Relaxed structures: Si2CGe

Shear strain was applied to Si2CGe between [11-20] and [1-100]. The strain is the decrease of the right angle between them, in hundredths of a radian. Indices refer to the conventional cell of the ordered crystal (P3m1). Only the atoms relaxed in the strained cells.

Si2CGe (P3m1), +1.5% shear strain between [11-20] and [1-100], relaxed in PBE (Quantum ESPRESSO):
12
Lattice="1.7549 3.0136 0 1.7099 -2.9876 0 0 0 -17.7922" pbc="T T T"
C 0.005 0 -17.432
Si 0 0 -15.528
C 1.741 1.014 -14.977
Si 1.745 1.014 -13.074
Ge 1.714 -0.987 -11.969
Si 1.72 -0.988 -9.584
C 3.459 0.026 -9.043
Si 0.001 0 -7.133
Ge 1.722 1.014 -6.033
Si 1.76 1.012 -3.673
Ge 1.727 -0.988 -2.578
Si 1.73 -0.987 -0.177

Si2CGe (P3m1), +3% shear strain between [11-20] and [1-100], relaxed in PBE (Quantum ESPRESSO):
12
Lattice="1.7774 3.0266 0 1.6874 -2.9746 0 0 0 -17.7922" pbc="T T T"
C 0.011 0.002 -17.431
Si 0.001 0 -15.528
C 1.751 1.028 -14.978
Si 1.758 1.028 -13.077
Ge 1.694 -0.974 -11.967
Si 1.706 -0.978 -9.582
C 3.452 0.051 -9.045
Si 1.687 -2.974 -7.136
Ge 1.711 1.028 -6.032
Si 1.788 1.025 -3.674
Ge 1.724 -0.975 -2.576
Si 1.729 -0.975 -0.174

Si2CGe (P3m1), +4.5% shear strain between [11-20] and [1-100], relaxed in PBE (Quantum ESPRESSO):
12
Lattice="1.7999 3.0395 0 1.6649 -2.9616 0 0 0 -17.7922" pbc="T T T"
C 0.019 0.004 -17.431
Si 0.003 -0.001 -15.529
C 1.761 1.043 -14.979
Si 1.77 1.043 -13.079
Ge 1.674 -0.962 -11.967
Si 1.69 -0.969 -9.58
C 3.443 0.076 -9.045
Si 3.459 0.078 -7.138
Ge 1.697 1.039 -6.031
Si 1.819 1.039 -3.675
Ge 1.724 -0.961 -2.574
Si 1.729 -0.962 -0.172
